Computed properties of TiSb2Rh9 (P-3m1)

This crystal was derived from TiRh3 (Pm-3m) by replacing 66.7% of the Ti by V in an ordered pattern, then replacing V by Sb.

Method
The geometry is from r2SCAN (500 eV cutoff) under symmetry constraints. Values from PBEsol and the machine-learned potential PET-OMAD-S follow a separate relaxation.

Computing times, on virtual CPUs of a shared AMD EPYC server
Method | k-points | One run
r2SCAN | 7×7×5 | 78 s on 1 CPU
PBEsol | 7×7×5 | 47 s on 1 CPU
r2SCAN+SOC | 7×7×5 | 97 s on 2 CPUs
PET-OMAD-S | n/a | under 1 s on 1 CPU
One run is the wall time to compute the 12-atom cell from scratch, at fixed geometry with those k-points, plus any analysis of its bands, orbitals and charges, which differs between methods.

The density of states is a broadened average over interpolated bands, and can be 20% or more from the value at the Fermi level itself.

Structure
The crystal is trigonal (P-3m1). Its primitive cell in extended XYZ format, in Å:
12
Lattice="3.892 0 3.892 0 3.892 3.892 -3.8904 -3.8904 3.8904" pbc="T T T"
Sb -0.027 -0.027 0.027
Sb 0.028 0.028 7.756
Ti 0.001 0.001 3.891
Rh -0.007 1.92 1.972
Rh 0.001 1.946 5.837
Rh 0.008 -1.919 5.811
Rh 1.92 -0.007 1.972
Rh 1.946 0.001 5.837
Rh -1.919 0.008 5.811
Rh -1.919 -1.919 3.884
Rh 1.92 1.92 3.899
Rh 1.946 1.946 7.783

Properties
Property | r2SCAN | PBEsol | PET-OMAD-S
Formation energy (eV/atom) | −0.401 | −0.383 | −0.388
Volume per atom (Å³) | 14.73 | 14.50 | 14.52
Bulk modulus (GPa) | n/a | 242 | 209
Density of states within 0.4 eV of E_F (states/eV per atom) | 0.67 | 0.75 | n/a
Shear modulus (GPa) | n/a | 116 | 107
Debye temperature from elasticity (K) | n/a | 430 | 414

It has no band gap in r2SCAN, and the states at the Fermi level are mainly Rh d.

Stability
At 0 K, r2SCAN finds no imaginary vibration at the zone centre.